Relaxed structures: C

Hydrostatic pressure was applied to C. The atoms and the lattice relaxed at each pressure.

C (R-3m), at 1 GPa, relaxed in rev-vdW-DF2 (Quantum ESPRESSO):
{"group": "R-3m", "cell": {"a": 2.463, "c": 19.99}, "sites": [["C", "6c", 0, 0, 0.0808], ["C", "6c", 0, 0, 0.2525]]}

C (R-3m), at 1 GPa, relaxed in LDA (VASP):
{"group": "R-3m", "cell": {"a": 2.446, "c": 20.1}, "sites": [["C", "6c", 0, 0, 0.0803], ["C", "6c", 0, 0, 0.253]]}

C (R-3m), at 1 GPa, relaxed in optB88-vdW (SIESTA):
{"group": "R-3m", "cell": {"a": 2.487, "c": 19.674}, "sites": [["C", "6c", 0, 0, 0.0817], ["C", "6c", 0, 0, 0.2516]]}

C (R-3m), at 2 GPa, relaxed in rev-vdW-DF2 (Quantum ESPRESSO):
{"group": "R-3m", "cell": {"a": 2.461, "c": 19.641}, "sites": [["C", "6c", 0, 0, 0.0809], ["C", "6c", 0, 0, 0.2524]]}

C (R-3m), at 2 GPa, relaxed in LDA (VASP):
{"group": "R-3m", "cell": {"a": 2.444, "c": 19.669}, "sites": [["C", "6c", 0, 0, 0.0804], ["C", "6c", 0, 0, 0.2529]]}

C (R-3m), at 2 GPa, relaxed in optB88-vdW (SIESTA):
{"group": "R-3m", "cell": {"a": 2.485, "c": 19.486}, "sites": [["C", "6c", 0, 0, 0.0816], ["C", "6c", 0, 0, 0.2517]]}

C (R-3m), at 3 GPa, relaxed in rev-vdW-DF2 (Quantum ESPRESSO):
{"group": "R-3m", "cell": {"a": 2.458, "c": 19.352}, "sites": [["C", "6c", 0, 0, 0.0808], ["C", "6c", 0, 0, 0.2524]]}

C (R-3m), at 3 GPa, relaxed in LDA (VASP):
{"group": "R-3m", "cell": {"a": 2.442, "c": 19.332}, "sites": [["C", "6c", 0, 0, 0.0805], ["C", "6c", 0, 0, 0.2528]]}

C (R-3m), at 3 GPa, relaxed in optB88-vdW (SIESTA):
{"group": "R-3m", "cell": {"a": 2.483, "c": 19.325}, "sites": [["C", "6c", 0, 0, 0.0815], ["C", "6c", 0, 0, 0.2517]]}

C (R-3m), at 4 GPa, relaxed in rev-vdW-DF2 (Quantum ESPRESSO):
{"group": "R-3m", "cell": {"a": 2.457, "c": 19.105}, "sites": [["C", "6c", 0, 0, 0.0808], ["C", "6c", 0, 0, 0.2524]]}

C (R-3m), at 4 GPa, relaxed in LDA (VASP):
{"group": "R-3m", "cell": {"a": 2.441, "c": 19.052}, "sites": [["C", "6c", 0, 0, 0.0805], ["C", "6c", 0, 0, 0.2528]]}

C (R-3m), at 4 GPa, relaxed in r2SCAN+rVV10 (VASP):
{"group": "R-3m", "cell": {"a": 2.449, "c": 19.286}, "sites": [["C", "6c", 0, 0, 0.081], ["C", "6c", 0, 0, 0.2523]]}

C (R-3m), at 4 GPa, relaxed in optB88-vdW (SIESTA):
{"group": "R-3m", "cell": {"a": 2.481, "c": 19.138}, "sites": [["C", "6c", 0, 0, 0.0815], ["C", "6c", 0, 0, 0.2518]]}
